Relaxed structures: AgC4N3

In AgC4N3, one Ag atom in 6 was replaced by Pt or Au. All runs used one cell of 48 atoms, in which the atoms and the lattice relaxed.

Pt substituting for Ag in AgC4N3 (Ima2), 1 in 6, spin-polarized, relaxed in r2SCAN+D3(BJ):
48
Lattice="-8.4696 0 0 0 9.9192 0.1749 4.2348 -5.1327 -8.5513" pbc="T T T"
Ag -2.117 3.331 -8.392
C -2.117 -1.232 -7.902
C 2.117 0.876 -7.711
C -3.332 -1.605 -7.311
C -0.902 -1.605 -7.311
C 0.902 1.238 -7.134
C 3.332 1.238 -7.134
N 2.117 5.208 -6.977
N -4.346 -1.914 -6.839
N 0.112 -1.914 -6.839
N -4.105 1.541 -6.707
N -0.13 1.541 -6.707
N -2.117 4.822 -6.706
C 2.117 4.473 -6.081
Ag -2.117 1.519 -5.955
Ag 2.117 -1.962 -5.795
C -2.117 5.387 -5.692
C 2.117 3.623 -4.975
C -2.117 6.058 -4.459
N 2.117 -0.145 -4.436
C -5.128 3.31 -4.39
C 0.894 3.31 -4.39
N -2.117 0.022 -4.248
N -4.076 3.077 -3.967
N -0.159 3.077 -3.967
C -3.347 6.338 -3.871
C -0.888 6.338 -3.871
N -4.433 6.508 -3.5
N 0.198 6.508 -3.5
C -6.352 0.39 -3.406
C -2.117 -0.519 -3.222
Pt -6.352 6.515 -3.22
Ag -2.117 3.164 -3.072
C -6.352 1.065 -2.183
C -2.117 -1.165 -1.983
C -7.563 1.43 -1.601
C -5.141 1.43 -1.601
N -6.352 5.283 -1.508
N -2.117 4.613 -1.303
N -4.114 1.742 -1.168
N -0.121 1.742 -1.168
C -3.343 8.475 -1.203
C -0.891 8.475 -1.203
N -4.394 8.26 -0.764
N 0.159 8.26 -0.764
C -6.352 4.652 -0.533
Ag -2.117 1.715 -0.428
C -2.117 5.252 -0.333

Pt substituting for Ag in AgC4N3 (Ima2), 1 in 6, spin-polarized, relaxed in rVV10:
48
Lattice="-8.559 0 0 0 10.0794 0.1626 4.2795 -5.2053 -8.5336" pbc="T T T"
C -2.14 -1.246 -7.869
C 2.14 0.924 -7.685
C -3.364 -1.614 -7.275
C -0.915 -1.614 -7.275
C 0.918 1.28 -7.098
C 3.361 1.28 -7.098
N 2.14 5.074 -7.102
N -4.394 -1.918 -6.809
N 0.114 -1.918 -6.809
N -2.14 4.984 -6.774
N -4.158 1.578 -6.662
N -0.122 1.578 -6.662
C 2.14 4.429 -6.129
Ag -2.14 1.528 -5.966
Ag 2.14 -1.94 -5.79
C -2.14 5.53 -5.74
C 2.14 3.669 -4.95
C -2.14 6.178 -4.484
N 2.14 -0.098 -4.417
N -2.14 -0.096 -4.326
C -5.191 3.378 -4.346
C 0.911 3.378 -4.346
N -4.131 3.157 -3.909
N -0.148 3.157 -3.909
C -3.377 6.454 -3.89
C -0.902 6.454 -3.89
N -4.477 6.624 -3.528
N 0.198 6.624 -3.528
C -6.419 0.434 -3.374
C -2.14 -0.599 -3.271
Pt -6.419 6.615 -3.244
Ag -2.14 3.253 -3.099
C -6.419 1.106 -2.14
C -2.14 -1.206 -2.003
C -7.638 1.467 -1.551
C -5.2 1.467 -1.551
N -6.419 5.331 -1.522
N -2.14 4.779 -1.344
C -3.372 8.605 -1.222
C -0.908 8.605 -1.222
N -4.164 1.778 -1.115
N -0.115 1.778 -1.115
N -4.429 8.394 -0.773
N 0.149 8.394 -0.773
C -6.419 4.705 -0.532
Ag -2.14 1.71 -0.43
C -2.14 5.396 -0.35
Ag -6.419 8.615 0.099

Pt substituting for Ag in AgC4N3 (Ima2), 1 in 6, spin-polarized, relaxed in r2SCAN+D3(BJ)-ATM:
48
Lattice="-8.4696 0 0 0 10.0353 0.1712 4.2348 -5.1898 -8.5355" pbc="T T T"
Ag -2.117 3.374 -8.366
C -2.117 -1.24 -7.896
C 2.117 0.869 -7.707
C -3.332 -1.618 -7.307
C -0.903 -1.618 -7.307
C 0.902 1.234 -7.132
C 3.333 1.234 -7.132
N 2.117 5.347 -6.925
N -4.346 -1.93 -6.836
N 0.111 -1.93 -6.836
N -4.106 1.539 -6.704
N -0.129 1.539 -6.704
N -2.117 4.869 -6.68
C 2.117 4.576 -6.058
Ag -2.117 1.527 -5.948
Ag 2.117 -1.997 -5.776
C -2.117 5.444 -5.673
C 2.117 3.69 -4.98
N 2.117 -0.162 -4.44
C -5.129 3.364 -4.4
C 0.894 3.364 -4.4
C -2.117 6.125 -4.445
N -2.117 0.063 -4.211
N -4.077 3.123 -3.977
N -0.157 3.123 -3.977
C -3.347 6.411 -3.859
C -0.888 6.411 -3.859
N -4.433 6.585 -3.488
N 0.198 6.585 -3.488
C -6.352 0.384 -3.416
C -2.117 -0.5 -3.197
Pt -6.352 6.594 -3.209
Ag -2.117 3.197 -3.077
C -6.352 1.069 -2.198
C -2.117 -1.167 -1.969
C -7.564 1.433 -1.616
C -5.14 1.433 -1.616
N -6.352 5.359 -1.5
N -2.117 4.625 -1.289
N -4.113 1.742 -1.182
N -0.122 1.742 -1.182
C -3.343 8.584 -1.194
C -0.892 8.584 -1.194
N -4.392 8.366 -0.753
N 0.158 8.366 -0.753
C -6.352 4.715 -0.533
Ag -2.117 1.736 -0.432
C -2.117 5.282 -0.333

Au substituting for Ag in AgC4N3 (Ima2), 1 in 6, relaxed in r2SCAN+D3(BJ) (doubtful: the result may have an error that comes from the set-up or the analysis):
48
Lattice="-7.7899 -0.0828 -0.0162 0.1055 9.6581 0.0048 3.8219 -4.7921 -9.6303" pbc="T T T"
Ag 1.796 -3.417 -9.579
Ag -1.893 3.531 -9.565
C 1.909 1.195 -8.938
C -2.151 -1.259 -8.727
C 0.694 1.509 -8.333
C 3.115 1.52 -8.32
C -0.89 -1.57 -8.21
C -3.332 -1.637 -8.088
N 1.885 4.859 -7.956
N 0.191 -1.8 -7.851
N -0.328 1.786 -7.854
N -3.663 1.715 -7.841
N -1.998 4.72 -7.81
N -4.319 -1.96 -7.57
C 1.913 4.294 -6.945
C -1.942 5.288 -6.804
Ag -1.979 1.292 -6.423
Ag 1.751 -1.459 -6.175
C 1.937 3.594 -5.738
C -1.856 5.997 -5.6
C -4.63 3.18 -5.176
C 0.734 3.274 -5.108
C -0.591 6.394 -5.146
C -3.009 6.225 -4.88
N 0.491 6.697 -4.852
N -1.905 -0.069 -4.792
N -5.904 -0.016 -4.665
N -3.595 2.905 -4.72
N -0.281 3.002 -4.612
N -4.014 6.405 -4.316
C -1.868 -0.549 -3.737
C -5.883 0.537 -3.648
Ag -2.007 3.476 -3.229
Au -5.104 5.688 -2.842
C -1.843 -1.143 -2.477
C -5.868 1.24 -2.44
C -4.653 1.622 -1.876
C -0.532 8.181 -1.857
C 0.715 1.627 -1.794
C -2.931 8.305 -1.782
N -1.919 4.834 -1.587
N -3.627 1.947 -1.435
N -0.3 1.886 -1.291
N -5.875 4.846 -1.272
N 0.453 7.891 -1.317
N -3.921 8.113 -1.21
C -1.91 5.348 -0.548
C -5.984 4.256 -0.281

Au substituting for Ag in AgC4N3 (Ima2), 1 in 6, relaxed in rVV10 (doubtful: the result may have an error that comes from the set-up or the analysis):
48
Lattice="-7.8504 -0.0827 -0.0054 0.1053 9.7426 0.0071 3.8657 -4.8368 -9.7173" pbc="T T T"
Ag 1.822 -3.487 -9.662
Ag -1.884 3.592 -9.655
C 1.93 1.211 -9.004
C -2.164 -1.265 -8.82
C 0.708 1.532 -8.397
C 3.142 1.535 -8.379
C -0.896 -1.565 -8.291
C -3.35 -1.64 -8.169
N 1.918 4.899 -8
N 0.192 -1.79 -7.918
N -3.687 1.729 -7.884
N -0.324 1.816 -7.922
N -1.999 4.788 -7.886
N -4.34 -1.964 -7.638
C 1.945 4.325 -6.983
C -1.95 5.352 -6.866
Ag -1.98 1.263 -6.482
Ag 1.784 -1.452 -6.234
C 1.968 3.618 -5.771
C -1.866 6.058 -5.651
C -4.654 3.203 -5.191
C -0.591 6.451 -5.195
C 0.756 3.304 -5.137
C -3.025 6.295 -4.929
N 0.504 6.751 -4.907
N -1.892 -0.084 -4.825
N -5.951 -0.006 -4.692
N -3.611 2.923 -4.731
N -0.268 3.034 -4.638
N -4.042 6.488 -4.369
C -1.862 -0.575 -3.764
C -5.929 0.545 -3.662
Ag -2.001 3.534 -3.249
Au -5.155 5.747 -2.886
C -1.845 -1.178 -2.5
C -5.917 1.243 -2.442
C -4.696 1.622 -1.871
C -0.53 8.225 -1.87
C 0.719 1.625 -1.801
C -2.944 8.363 -1.802
N -1.934 4.866 -1.571
N -3.663 1.947 -1.42
N -0.305 1.882 -1.294
N -5.937 4.877 -1.303
N 0.463 7.932 -1.325
N -3.95 8.176 -1.235
C -1.928 5.394 -0.528
C -6.047 4.289 -0.3
